Hexagonal LaCu2Al from first principles

LaCu2Al was modelled from BaCu2Al (P63/mmc) by replacing Ba by La.

Method
The geometry is from r2SCAN (our DFT code, 500 eV cutoff) under symmetry constraints. Values from the hybrid HSE06 (our DFT code) and PBEsol (our DFT code) follow a separate relaxation.

Computing times, on virtual CPUs of a shared AMD EPYC server
Method | k-points | One run
r2SCAN (our DFT code) | 10×10×3 | 36 s on 1 CPU
PBEsol (our DFT code) | 10×10×3 | 19 s on 1 CPU
MS0 (VASP) | 10×10×3 | not given
r2SCAN+D3(BJ)-ATM (our DFT code) | 10×10×3 | 24 s on 1 CPU
HSE06 (our DFT code) | 8×8×3 | 51 s on 4 CPUs
One run is the wall time to compute the 8-atom cell from scratch, at fixed geometry with those k-points, plus any analysis of its bands, orbitals and charges, which differs between methods.

The resistivity is only the part that phonons cause in a perfect, ordered crystal, by the Boltzmann equation with harmonic phonons and no thermal expansion. In tests, half of 74 compounds measured 1.1 to 2 times r2SCAN's value, or 1.2 to 2.1 times PBEsol's, in part from their defects. A quarter measured more, carbides often several times as much, and a few about a third less than was computed. The mean over directions is the inverse of the mean conductivity, and is near a polycrystal's value. HSE06 tends to make a metal's bands too wide and its moments too large, so a GGA is often nearer to measurement. The density of states is a broadened average over interpolated bands, and can be 20% or more from the value at the Fermi level itself.

Structure
The crystal is hexagonal (P63/mmc). Its primitive cell in extended XYZ format, in Å:
8
Lattice="4.258 0 0 -2.129 3.6875 0 0 0 10.1249" pbc="T T T"
Al 0 0 0
Al 0 0 5.062
Cu 0 2.458 5.509
Cu 2.129 1.229 4.616
Cu 2.129 1.229 0.447
Cu 0 2.458 9.678
La 0 2.458 2.531
La 2.129 1.229 7.594

Properties
Property | Method and value
Formation energy (eV/atom) | r2SCAN gives −0.340, HSE06 gives −0.349, PBEsol gives −0.299
Volume per atom (Å³) | r2SCAN gives 19.87, HSE06 gives 20.16, PBEsol gives 19.19
Resistivity from phonons at 300 K (mean over directions), in μΩ cm | r2SCAN gives 46.0, PBEsol gives 53.1
Bulk modulus (GPa) | PBEsol gives 78
Density of states at E_F (states/eV per atom) | r2SCAN gives 0.77, HSE06 gives 0.63, PBEsol gives 0.87
Shear modulus (GPa) | PBEsol gives 23

It has no band gap in r2SCAN. It has none in HSE06 either.

Stability
At 0 K, r2SCAN finds no imaginary vibration in a supercell of 256 atoms.